Relaxed structures: In2GaAsSb2

In In2GaAsSb2, every Ga atom was replaced by B or Al. Each began in the structure of In2GaAsSb2, and the atoms and the lattice relaxed within its symmetry.

In2AlAsSb2 (P3m1), held on the lattice of In2GaAsSb2, relaxed in PBE (VASP):
{"group": "P3m1", "cell": {"a": 4.491, "c": 11.007}, "sites": [["Al", "1a", 0, 0, 0.3459], ["As", "1a", 0, 0, 0.5716], ["In", "1b", "1/3", "2/3", 0.0075], ["In", "1c", "2/3", "1/3", 0.6482], ["Sb", "1b", "1/3", "2/3", 0.2678], ["Sb", "1c", "2/3", "1/3", 0.9089]]}
